Relaxed structures: Cr2In

Films of Cr2In with (110) faces were cut to different thicknesses. Each has the bulk's composition, and bare surfaces. The in-plane lattice was held at the bulk's, and all atoms relaxed.

The (110) surface of Cr2In (I4/mmm), 4.3 Å film, relaxed in r2SCAN (VASP):
6
Lattice="4.2605 0 0 -2.1302 4.7371 0 0 0 15.1258" pbc="T T F"
In 2.13 0 6.162
Cr 0 1.848 6.727
Cr 2.13 2.889 6.727
Cr 2.13 1.848 8.398
Cr 0 2.889 8.398
In 0 0 8.964

The (110) surface of Cr2In (I4/mmm), 4.3 Å film, relaxed in PBEsol (VASP):
6
Lattice="4.2517 0 0 -2.1258 4.6789 0 0 0 15.1258" pbc="T T F"
In 2.126 0 6.184
Cr 0 1.819 6.699
Cr 2.126 2.86 6.699
Cr 2.126 1.819 8.427
Cr 0 2.86 8.427
In 0 0 8.941

The (110) surface of Cr2In (I4/mmm), 6.4 Å film, relaxed in r2SCAN (VASP):
9
Lattice="4.2605 0 0 -2.1302 4.7371 0 0 0 17.2516" pbc="T T F"
In 2.13 0 6.115
Cr 0 1.856 6.667
Cr 2.13 2.881 6.667
In 0 0 8.626
Cr 2.13 1.857 8.626
Cr 0 2.88 8.626
Cr 0 1.856 10.584
Cr 2.13 2.881 10.584
In 2.13 0 11.136

The (110) surface of Cr2In (I4/mmm), 6.4 Å film, relaxed in PBEsol (VASP):
9
Lattice="4.2517 0 0 -2.1258 4.6789 0 0 0 17.2516" pbc="T T F"
In 2.126 0 6.103
Cr 0 1.834 6.664
Cr 2.126 2.845 6.664
In 0 0 8.626
Cr 2.126 1.803 8.626
Cr 0 2.876 8.626
Cr 0 1.834 10.588
Cr 2.126 2.845 10.588
In 2.126 0 11.149

The (110) surface of Cr2In (I4/mmm), 8.5 Å film, relaxed in r2SCAN (VASP):
12
Lattice="4.2605 0 0 -2.1302 4.7371 0 0 0 19.3774" pbc="T T F"
In 2.13 0 6.059
Cr 0 1.865 6.67
Cr 2.13 2.872 6.67
Cr 2.13 1.847 8.501
Cr 0 2.891 8.501
In 0 0 8.643
In 2.13 0 10.734
Cr 0 1.847 10.876
Cr 2.13 2.891 10.876
Cr 2.13 1.865 12.708
Cr 0 2.872 12.708
In 0 0 13.318

The (110) surface of Cr2In (I4/mmm), 8.5 Å film, relaxed in PBEsol (VASP):
12
Lattice="4.2517 0 0 -2.1258 4.6789 0 0 0 19.3774" pbc="T T F"
In 2.126 0 6.081
Cr 0 1.838 6.66
Cr 2.126 2.841 6.66
Cr 2.126 1.819 8.528
Cr 0 2.859 8.528
In 0 0 8.635
In 2.126 0 10.742
Cr 0 1.819 10.85
Cr 2.126 2.859 10.85
Cr 2.126 1.838 12.717
Cr 0 2.841 12.717
In 0 0 13.296

The (110) surface of Cr2In (I4/mmm), 10.6 Å film, relaxed in r2SCAN (VASP):
15
Lattice="4.2605 0 0 -2.1302 4.7371 0 0 0 21.5032" pbc="T T F"
In 2.13 0 6.046
Cr 0 1.862 6.661
Cr 2.13 2.875 6.661
Cr 2.13 1.848 8.525
Cr 0 2.889 8.525
In 0 0 8.612
In 2.13 0 10.752
Cr 0 1.839 10.752
Cr 2.13 2.898 10.752
In 0 0 12.891
Cr 2.13 1.848 12.978
Cr 0 2.889 12.978
Cr 0 1.862 14.842
Cr 2.13 2.875 14.842
In 2.13 0 15.458

The (110) surface of Cr2In (I4/mmm), 10.6 Å film, relaxed in PBEsol (VASP):
15
Lattice="4.2517 0 0 -2.1258 4.6789 0 0 0 21.5032" pbc="T T F"
In 2.126 0 6.055
Cr 0 1.836 6.657
Cr 2.126 2.843 6.657
Cr 2.126 1.813 8.55
Cr 0 2.866 8.55
In 0 0 8.61
In 2.126 0 10.752
Cr 0 1.814 10.752
Cr 2.126 2.865 10.752
In 0 0 12.893
Cr 2.126 1.813 12.953
Cr 0 2.866 12.953
Cr 0 1.836 14.846
Cr 2.126 2.843 14.846
In 2.126 0 15.448
